Computed properties of Sn2SSe3 (P2/m)

The starting structure is that of SnSe2 (P-3m1), with 1/4 of the Se replaced by S in one ordered arrangement.

We optimised the atoms and lattice with plane-wave r2SCAN+D3(BJ) in VASP, keeping the symmetry. For comparison we relaxed it with PBE+D3(BJ) (VASP) and the machine-learned potential SevenNet-0+D3(BJ).

Computing times, on virtual CPUs of a shared server
Method | k-points | One run
r2SCAN+D3(BJ) (VASP) | 4×7×2 | not given
r2SCAN+D3(BJ) (GPAW) | 4×7×2 | 5.6 min on 8 CPUs
PBE+D3(BJ) (VASP) | 4×7×2 | not given
SCAN (GPAW) | 4×7×2 | 6.2 min on 8 CPUs
HSE06 (VASP) | 2×4×1 | not given
SevenNet-0+D3(BJ) | n/a | under 1 s on 1 CPU
One run is the wall time to compute the 12-atom cell from scratch, at fixed geometry with those k-points, plus any analysis of its bands, orbitals and charges, which differs between methods.

The formation energy's elemental references include the S8 molecule.

Formation energy (eV/atom): r2SCAN+D3(BJ) gives −0.469, PBE+D3(BJ) gives −0.402, SevenNet-0+D3(BJ) gives −0.444
Bulk modulus (GPa): SevenNet-0+D3(BJ) gives 36

At 0 K, SevenNet-0+D3(BJ) finds no imaginary vibration in a supercell of 48 atoms.

{"space_group": "P2/m (No. 10)", "abc_angstrom": [6.549, 3.786, 12.339], "angles": [90, 90.04, 90], "sites": [["S", "2m", 0.3325, 0, 0.1151], ["Se", "2m", 0.334, 0, 0.6286], ["Se", "2n", 0.8339, 0.5, 0.1287], ["Se", "2n", 0.167, 0.5, 0.3713], ["Sn", "1a", 0, 0, 0], ["Sn", "1c", 0, 0, 0.5], ["Sn", "1e", 0.5, 0.5, 0], ["Sn", "1h", 0.5, 0.5, 0.5]]}